Relaxed structures: Ta2AlC

In Ta2AlC, one Al atom in 8 was replaced by Mg or Cr. All runs used one cell of 32 atoms, in which the atoms and the lattice relaxed.

Ta2AlC (P63/mmc), relaxed in HSE12s:
{"group": "P6_3/mmc", "cell": {"a": 3.073, "c": 13.881}, "sites": [["Al", "2c", "1/3", "2/3", 0.25], ["C", "2a", 0, 0, 0], ["Ta", "4f", "1/3", "2/3", 0.5894]]}

Mg substituting for Al in Ta2AlC (P63/mmc), 1 in 8, relaxed in r2SCAN:
{"group": "P-6m2", "cell": {"a": 6.152, "c": 14.055}, "sites": [["Al", "1f", "2/3", "1/3", 0.5], ["Al", "3j", 0.0056, 0.5028, 0], ["Al", "3k", 0.1665, 0.3329, 0.5], ["C", "2h", "1/3", "2/3", 0.252], ["C", "6n", 0.3341, 0.1671, 0.2515], ["Mg", "1a", 0, 0, 0], ["Ta", "2g", 0, 0, 0.3411], ["Ta", "2i", "2/3", "1/3", 0.1605], ["Ta", "6n", 0.1675, 0.3349, 0.1632], ["Ta", "6n", 0.5004, 0.0008, 0.3414]]}

Mg substituting for Al in Ta2AlC (P63/mmc), 1 in 8, relaxed in PBEsol:
{"group": "P-6m2", "cell": {"a": 6.135, "c": 13.976}, "sites": [["Al", "1f", "2/3", "1/3", 0.5], ["Al", "3j", 0.0052, 0.5026, 0], ["Al", "3k", 0.1664, 0.3328, 0.5], ["C", "2h", "1/3", "2/3", 0.2521], ["C", "6n", 0.3341, 0.1671, 0.2514], ["Mg", "1a", 0, 0, 0], ["Ta", "2g", 0, 0, 0.3407], ["Ta", "2i", "2/3", "1/3", 0.1609], ["Ta", "6n", 0.1675, 0.335, 0.1635], ["Ta", "6n", 0.5004, 0.0008, 0.341]]}

Mg substituting for Al in Ta2AlC (P63/mmc), 1 in 8, relaxed in HSE06:
{"group": "P-6m2", "cell": {"a": 6.148, "c": 14.015}, "sites": [["Al", "1f", "2/3", "1/3", 0.5], ["Al", "3j", 0.0054, 0.5027, 0], ["Al", "3k", 0.1665, 0.333, 0.5], ["C", "2h", "1/3", "2/3", 0.2521], ["C", "6n", 0.334, 0.167, 0.2515], ["Mg", "1a", 0, 0, 0], ["Ta", "2g", 0, 0, 0.3407], ["Ta", "2i", "2/3", "1/3", 0.161], ["Ta", "6n", 0.1675, 0.3349, 0.1636], ["Ta", "6n", 0.5004, 0.0007, 0.341]]}

Mg substituting for Al in Ta2AlC (P63/mmc), 1 in 8, relaxed in HSE12s:
{"group": "P-6m2", "cell": {"a": 6.142, "c": 14.006}, "sites": [["Al", "1f", "2/3", "1/3", 0.5], ["Al", "3j", 0.0054, 0.5027, 0], ["Al", "3k", 0.1665, 0.333, 0.5], ["C", "2h", "1/3", "2/3", 0.2521], ["C", "6n", 0.334, 0.167, 0.2515], ["Mg", "1a", 0, 0, 0], ["Ta", "2g", 0, 0, 0.3406], ["Ta", "2i", "2/3", "1/3", 0.1611], ["Ta", "6n", 0.1674, 0.3349, 0.1638], ["Ta", "6n", 0.5004, 0.0007, 0.3409]]}

Cr substituting for Al in Ta2AlC (P63/mmc), 1 in 8, spin-polarized, relaxed in r2SCAN (doubtful):
{"group": "P-6m2", "cell": {"a": 6.15, "c": 14.003}, "sites": [["Al", "1f", "2/3", "1/3", 0.5], ["Al", "3j", 0.0001, 0.5001, 0], ["Al", "3k", 0.166, 0.332, 0.5], ["C", "2h", "1/3", "2/3", 0.2509], ["C", "6n", 0.3343, 0.1671, 0.2506], ["Cr", "1a", 0, 0, 0], ["Ta", "2g", 0, 0, 0.3398], ["Ta", "2i", "2/3", "1/3", 0.1614], ["Ta", "6n", 0.167, 0.3341, 0.1617], ["Ta", "6n", 0.5002, 0.0003, 0.3409]]}

Cr substituting for Al in Ta2AlC (P63/mmc), 1 in 8, spin-polarized, relaxed in PBEsol:
{"group": "P-6m2", "cell": {"a": 6.132, "c": 13.879}, "sites": [["Al", "1f", "2/3", "1/3", 0.5], ["Al", "3j", 0.0004, 0.5002, 0], ["Al", "3k", 0.1664, 0.3327, 0.5], ["C", "2h", "1/3", "2/3", 0.2499], ["C", "6n", 0.3346, 0.1673, 0.2499], ["Cr", "1a", 0, 0, 0], ["Ta", "2g", 0, 0, 0.339], ["Ta", "2i", "2/3", "1/3", 0.1612], ["Ta", "6n", 0.0001, 0.5, 0.34], ["Ta", "6n", 0.1663, 0.3326, 0.1605]]}

Cr substituting for Al in Ta2AlC (P63/mmc), 1 in 8, spin-polarized, relaxed in HSE06:
{"group": "P-6m2", "cell": {"a": 6.148, "c": 13.987}, "sites": [["Al", "1f", "2/3", "1/3", 0.5], ["Al", "3j", 0.0006, 0.5003, 0], ["Al", "3k", 0.1659, 0.3318, 0.5], ["C", "2h", "1/3", "2/3", 0.2513], ["C", "6n", 0.3342, 0.1671, 0.251], ["Cr", "1a", 0, 0, 0], ["Ta", "2g", 0, 0, 0.3396], ["Ta", "2i", "2/3", "1/3", 0.1621], ["Ta", "6n", 0.1672, 0.3344, 0.1629], ["Ta", "6n", 0.5002, 0.0004, 0.3407]]}

Cr substituting for Al in Ta2AlC (P63/mmc), 1 in 8, spin-polarized, relaxed in HSE12s:
{"group": "P-6m2", "cell": {"a": 6.144, "c": 13.992}, "sites": [["Al", "1f", "2/3", "1/3", 0.5], ["Al", "3j", 0.0014, 0.5007, 0], ["Al", "3k", 0.166, 0.332, 0.5], ["C", "2h", "1/3", "2/3", 0.2515], ["C", "6n", 0.3342, 0.1671, 0.2512], ["Cr", "1a", 0, 0, 0], ["Ta", "2g", 0, 0, 0.3397], ["Ta", "2i", "2/3", "1/3", 0.1623], ["Ta", "6n", 0.1672, 0.3345, 0.1635], ["Ta", "6n", 0.5002, 0.0004, 0.3407]]}
